Trigonal Sr2MnZnO2S2 from first principles

The starting structure is a calculated one from the Open Quantum Materials Database.

How was it computed?
r2SCAN: meta-GGA DFT (VASP), gave the structure
HSE06: hybrid DFT (VASP), at the r2SCAN geometry
PBEsol: plane-wave DFT (VASP), relaxed for itself

Computing times, on virtual CPUs of a shared Intel Xeon server
Method | k-points | One run
r2SCAN (VASP) | 7×7×2 | not given
PBEsol (VASP) | 7×7×2 | not given
rSCAN (GPAW) | 7×7×2 | 4.6 min on 8 CPUs
TM (VASP) | 7×7×2 | not given
HSE06 (VASP) | 4×4×1 | not given
N12-SX (VASP) | 4×4×1 | not given
PBEsol+DMFT (w2dynamics) | 10×10×4 | not given
One run is the wall time to compute the 8-atom cell from scratch, at fixed geometry with those k-points, plus any analysis of its bands, orbitals and charges, which differs between methods. DMFT's k-points and times are for primitive cells, which can have fewer atoms, and one run covers its bands and all the iterations of its loop.

The formation energy's elemental references include antiferromagnetic fcc Mn and the S8 molecule. Optical values are for the mean permittivity over polarisations, from direct transitions, broadened by 0.1 eV or more, and lack excitons, local fields and phonons. They have a k-mesh of their own (10×10×4), which can leave them a few per cent off. For HSE06 they come from the transitions of r2SCAN, all moved by the difference between the direct gaps, which can jump by a few tenths of an eV where that gap changes its k-point or its bands. The onset of absorption is not the band gap. In tests on known crystals, it was typically 23% too low in PBEsol and 8% too low in r2SCAN, but 9% too high with the hybrid HSE06. Where d or f shells are partly filled, semilocal DFT can put their empty levels several eV too low, or make an insulator a metal, and the spectrum is then far off. The spins were started parallel, and another order may lie lower. A review of the runs doubts the onset of strong absorption (10 per μm) from PBEsol (VASP), HSE06 (VASP) and N12-SX (VASP), as the result may have an error that comes from the set-up or the analysis.

What does the calculation predict?
Property | Method and value
Band gap (eV) | r2SCAN gives 1.64, HSE06 gives 2.57, PBEsol gives 0.66
Formation energy (eV/atom) | r2SCAN gives −2.117, PBEsol gives −1.813
Spin moment per atom (μB) | r2SCAN gives 0.62, HSE06 gives 0.62, PBEsol gives 0.62
Volume per atom (Å³) | r2SCAN gives 19.70, PBEsol gives 19.11
Onset of strong absorption (10 per μm), in eV | r2SCAN gives 4.09, HSE06 gives 4.58, PBEsol gives 3.05

In r2SCAN the valence edge is mainly Mn d and S p. Dynamical mean-field theory (PBEsol+DMFT in w2dynamics; U = 6.8 eV and J = 0.76 eV on Mn d; a static U of 8 eV on O p and 3 eV on S p) describes the paramagnet at 600 K. Such results depend on U and J, and a gap is typically 0.6 eV off. The paramagnet is an insulator, whose gap is set by a wide band with few states. It has a gap of about 2.4 eV and unscreened d moments of up to 4.8 μB.

What is known of its stability?
At 0 K, the machine-learned potential PET-OMat-S finds no imaginary vibration in a supercell of 32 atoms.

Where are the atoms?
The crystal is trigonal (P3m1). Its primitive cell in POSCAR format:
Sr2MnZnO2S2
1.0
3.9506 0 0
-1.9753 3.4214 0
0 0 11.6619
O S Mn Zn Sr
2 2 1 1 2
Direct
0.6667 0.3333 0.067
0.6667 0.3333 0.563
0 0 0.3017
0.3333 0.6667 0.8081
0.6667 0.3333 0.7285
0.6667 0.3333 0.2284
0 0 0.9992
0.3333 0.6667 0.4936